Computed properties of IrNi3Ge4 (P21/m)

IrNi3Ge4 was built from PdNi3Ge4 (P21/m; itself made from NiGe by substitution) by replacing Pd by Ir.

Method
Structure relaxed by PBE in the program VASP. Relaxed separately: the machine-learned potential MACE-MPA-0.

Computing times, on virtual CPUs of a shared server
Method | k-points | One run
PBE (VASP) | 5×9×3 | 2.7 min on 8 CPUs
MACE-MPA-0 | n/a | under 1 s on 1 CPU
One run is the wall time to compute the 16-atom cell from scratch, at fixed geometry with those k-points, plus any analysis of its bands, orbitals and charges, which differs between methods.

The density of states is a broadened average over interpolated bands, and can be 20% or more from the value at the Fermi level itself. The properties listed below are for a state with no moment on Ni.

Structure
The crystal is monoclinic (P21/m). Its primitive cell in extended XYZ format, in Å:
16
Lattice="5.9992 0 0.0005 0 3.5242 0 0.0003 0 10.8803" pbc="T T T"
Ni 4.153 2.643 2.74
Ni 4.849 2.643 0.047
Ni 1.161 0.881 5.421
Ni 1.847 0.881 8.141
Ni 4.838 2.643 5.46
Ni 1.15 0.881 10.834
Ge 0.438 2.643 3.763
Ge 5.452 0.881 1.662
Ge 2.494 2.643 1.015
Ge 3.557 0.881 4.433
Ge 0.547 2.643 9.219
Ge 5.561 0.881 7.118
Ge 2.443 2.643 6.448
Ge 3.506 0.881 9.866
Ir 1.838 0.881 2.713
Ir 4.161 2.643 8.167

Properties
Method | Formation energy (eV/atom) | Volume per atom (Å³) | Bulk modulus (GPa) | Density of states within 0.4 eV of E_F (states/eV per atom)
PBE | −0.315 | 14.38 | n/a | 0.37
MACE-MPA-0 | −0.310 | 14.37 | 131 | n/a

It has no band gap in PBE.

Stability
At 0 K, MACE-MPA-0 finds no imaginary vibration in a supercell of 64 atoms.